Relaxed structures: CsTmO2

Superlattices of CsTmO2 and CsScO2 were built with (10-10) interfaces. Each has n planes of Tm and then n of Sc, and n was varied. Each stands free: its atoms and lattice relaxed, so the two kinds of layer share one in-plane lattice. The two pure crystals are given unstrained, in the same structure.

CsTmO2 (R-3m), spin-polarized, relaxed in PBEsol (VASP):
{"group": "R-3m", "cell": {"a": 3.481, "c": 20.16}, "sites": [["Cs", "3a", 0, 0, 0], ["O", "6c", 0, 0, 0.2211], ["Tm", "3b", 0, 0, 0.5]]}

CsTmO2 (R-3m), spin-polarized, relaxed in PBEsol+U (our DFT code):
{"group": "R-3m", "cell": {"a": 3.476, "c": 20.204}, "sites": [["Cs", "3a", 0, 0, 0], ["O", "6c", 0, 0, 0.2217], ["Tm", "3b", 0, 0, 0.5]]}

CsTmO2 (R-3m), spin-polarized, relaxed in r2SCAN (our DFT code):
{"group": "R-3m", "cell": {"a": 3.499, "c": 20.385}, "sites": [["Cs", "3a", 0, 0, 0], ["O", "6c", 0, 0, 0.2205], ["Tm", "3b", 0, 0, 0.5]]}

CsTmO2 (R-3m), spin-polarized, relaxed in HSE06 (our DFT code):
{"group": "R-3m", "cell": {"a": 3.498, "c": 20.396}, "sites": [["Cs", "3a", 0, 0, 0], ["O", "6c", 0, 0, 0.2208], ["Tm", "3b", 0, 0, 0.5]]}

CsTmO2 (R-3m), spin-polarized, relaxed in HISS (our DFT code):
{"group": "R-3m", "cell": {"a": 3.486, "c": 20.32}, "sites": [["Cs", "3a", 0, 0, 0], ["O", "6c", 0, 0, 0.2208], ["Tm", "3b", 0, 0, 0.5]]}

CsScO2 (R-3m), relaxed in PBEsol (VASP):
{"group": "R-3m", "cell": {"a": 3.312, "c": 19.943}, "sites": [["Cs", "3a", 0, 0, 0], ["O", "6c", 0, 0, 0.2192], ["Sc", "3b", 0, 0, 0.5]]}

CsScO2 (R-3m), relaxed in PBEsol+U (our DFT code):
{"group": "R-3m", "cell": {"a": 3.304, "c": 19.907}, "sites": [["Cs", "3a", 0, 0, 0], ["O", "6c", 0, 0, 0.2191], ["Sc", "3b", 0, 0, 0.5]]}

CsScO2 (R-3m), relaxed in r2SCAN (our DFT code):
{"group": "R-3m", "cell": {"a": 3.333, "c": 20.138}, "sites": [["Cs", "3a", 0, 0, 0], ["O", "6c", 0, 0, 0.2186], ["Sc", "3b", 0, 0, 0.5]]}

CsScO2 (R-3m), relaxed in OFR2 (VASP):
{"group": "R-3m", "cell": {"a": 3.317, "c": 19.976}, "sites": [["Cs", "3a", 0, 0, 0], ["O", "6c", 0, 0, 0.2192], ["Sc", "3b", 0, 0, 0.5]]}

CsScO2 (R-3m), relaxed in HSE06 (our DFT code):
{"group": "R-3m", "cell": {"a": 3.325, "c": 20.095}, "sites": [["Cs", "3a", 0, 0, 0], ["O", "6c", 0, 0, 0.2186], ["Sc", "3b", 0, 0, 0.5]]}

CsScO2 (R-3m), relaxed in HISS (our DFT code):
{"group": "R-3m", "cell": {"a": 3.316, "c": 20.036}, "sites": [["Cs", "3a", 0, 0, 0], ["O", "6c", 0, 0, 0.2186], ["Sc", "3b", 0, 0, 0.5]]}
